Relaxed structures: KInO2

In KInO2, every In atom was replaced by Al, Sc, Ga or Tl. Each began in the structure of KInO2, and the atoms and the lattice relaxed within its symmetry.

KScO2 (P63/mmc), relaxed in PBEsol (our DFT code):
{"group": "P6_3/mmc", "cell": {"a": 3.196, "c": 12.113}, "sites": [["K", "2c", "1/3", "2/3", 0.25], ["O", "4f", "1/3", "2/3", 0.5894], ["Sc", "2a", 0, 0, 0]]}

KGaO2 (P63/mmc), relaxed in LDA (CP2K):
{"group": "P6_3/mmc", "cell": {"a": 3.029, "c": 11.746}, "sites": [["Ga", "2a", 0, 0, 0], ["K", "2c", "1/3", "2/3", 0.25], ["O", "4f", "1/3", "2/3", 0.5877]]}

KTlO2 (P63/mmc), relaxed in r2SCAN (our DFT code):
{"group": "P6_3/mmc", "cell": {"a": 3.441, "c": 12.255}, "sites": [["K", "2c", "1/3", "2/3", 0.25], ["O", "4f", "1/3", "2/3", 0.5979], ["Tl", "2a", 0, 0, 0]]}

KTlO2 (P63/mmc), relaxed in PBEsol (our DFT code):
{"group": "P6_3/mmc", "cell": {"a": 3.438, "c": 12.174}, "sites": [["K", "2c", "1/3", "2/3", 0.25], ["O", "4f", "1/3", "2/3", 0.5987], ["Tl", "2a", 0, 0, 0]]}

KTlO2 (P63/mmc), relaxed in r2SCAN+D3(BJ)-ATM (our DFT code):
{"group": "P6_3/mmc", "cell": {"a": 3.432, "c": 12.203}, "sites": [["K", "2c", "1/3", "2/3", 0.25], ["O", "4f", "1/3", "2/3", 0.5983], ["Tl", "2a", 0, 0, 0]]}

KTlO2 (P63/mmc), relaxed in LDA (CP2K):
{"group": "P6_3/mmc", "cell": {"a": 3.422, "c": 11.951}, "sites": [["K", "2c", "1/3", "2/3", 0.25], ["O", "4f", "1/3", "2/3", 0.6003], ["Tl", "2a", 0, 0, 0]]}

KTlO2 (P63/mmc), held on the lattice of KInO2, relaxed in r2SCAN (our DFT code):
{"group": "P6_3/mmc", "cell": {"a": 3.305, "c": 12.227}, "sites": [["K", "2c", "1/3", "2/3", 0.25], ["O", "4f", "1/3", "2/3", 0.6012], ["Tl", "2a", 0, 0, 0]]}

KTlO2 (P63/mmc), held on the lattice of KInO2, relaxed in PBEsol (our DFT code):
{"group": "P6_3/mmc", "cell": {"a": 3.306, "c": 12.142}, "sites": [["K", "2c", "1/3", "2/3", 0.25], ["O", "4f", "1/3", "2/3", 0.602], ["Tl", "2a", 0, 0, 0]]}

KTlO2 (P63/mmc), held on the lattice of KInO2, relaxed in r2SCAN+D3(BJ)-ATM (our DFT code):
{"group": "P6_3/mmc", "cell": {"a": 3.297, "c": 12.18}, "sites": [["K", "2c", "1/3", "2/3", 0.25], ["O", "4f", "1/3", "2/3", 0.6016], ["Tl", "2a", 0, 0, 0]]}

KTlO2 (P63/mmc), held on the lattice of KInO2, relaxed in LDA (CP2K):
{"group": "P6_3/mmc", "cell": {"a": 3.284, "c": 11.938}, "sites": [["K", "2c", "1/3", "2/3", 0.25], ["O", "4f", "1/3", "2/3", 0.6039], ["Tl", "2a", 0, 0, 0]]}
